Fe3Zn6Al4 (P63/mmc)

The starting structure is that of Mn3Al10 (P63/mmc), with Mn replaced by Fe, and the Al on one of its sites replaced by Zn.

VASP relaxed the atoms and the lattice in PBE, with PBE PAW potentials (Al, Fe_pv, Zn), a 520 eV cutoff, Gaussian smearing of 0.1 eV and 4×4×3 k-points along the computed cell's own vectors. The spins are collinear and spin–orbit coupling is left out, so no moment has an orbital part. An atom's moment is the part within a sphere round it, so the atoms' moments needn't add up to the cell's. In a test, such moments on V to Ni lay typically 0.2 to 0.4 μB from measured ordered moments. In a test, a search of spin orders like the one below ended with antiparallel spins for three in four known antiferromagnets, and with parallel ones for seven in eight ferromagnets.

Computing times, on virtual CPUs of a shared Intel Xeon server
Method | k-points | Work | Runs | Total CPU time
PBE (VASP) | 4×4×3 | 1 cell of 26 atoms, relaxed | 7 | 12 h
A total includes any relaxation, mostly from another method's geometry, and further runs for band edges, spin states, other properties or references, whose cells and meshes can differ.

The PBE formation energy is against the pure elements, each relaxed by the same method, and has no fitted corrections. In a test on known compounds, such values lay typically 0.05 eV per atom from measured enthalpies, and over 0.18 in one case of ten. It doesn't show whether the crystal is stable against other compounds.

The crystal is hexagonal (P63/mmc). Its 26-atom cell in POSCAR format:
Fe3Zn6Al4
1.0
7.3047 0 0
-3.6523 6.326 0
0 0 8.0773
Al Fe Zn
8 6 12
Direct
0 0 0
0 0 0.5
0.4596 0.9191 0.25
0.5404 0.4596 0.75
0.9191 0.4596 0.75
0.0809 0.5404 0.25
0.4596 0.5404 0.25
0.5404 0.0809 0.75
0.1117 0.2234 0.25
0.8883 0.1117 0.75
0.2234 0.1117 0.75
0.7766 0.8883 0.25
0.1117 0.8883 0.25
0.8883 0.7766 0.75
0.2086 0.4173 0.9393
0.7914 0.2086 0.4393
0.4173 0.2086 0.4393
0.5827 0.7914 0.9393
0.2086 0.7914 0.9393
0.7914 0.5827 0.0607
0.7914 0.2086 0.0607
0.7914 0.5827 0.4393
0.4173 0.2086 0.0607
0.5827 0.7914 0.5607
0.2086 0.4173 0.5607
0.2086 0.7914 0.5607

Spin moments in μB, in the same order of atoms:
PBE: 0.00 0.00 −0.03 0.03 0.03 −0.03 −0.03 0.03 1.69 −1.69 −1.69 1.69 1.69 −1.69 0.00 0.00 0.00 0.00 0.00 0.00 0.00 0.00 0.00 0.00 0.00 0.00

Net spin moment of the 26-atom cell: PBE gives 0.00 μB
Formation energy: PBE gives −0.115 eV/atom
Volume: PBE gives 14.36 Å³ per atom

In PBE the state given has antiparallel spins that cancel, and no gap or one of under 0.1 eV. Its spins started with sizes of 3 μB on Fe. The crystal was first relaxed from a start with parallel spins, and one other pattern of signs was then tried at that geometry. That lay 35 meV per atom of Fe below the first state, so it was relaxed in its turn and is the one given. The first had parallel spins, with a net moment of 8.08 μB for this cell. An order that wasn't tried may lie lower. The relaxation kept the symmetry of the atoms and their starting spins. Any distortions of under 0.02 Å were then averaged out.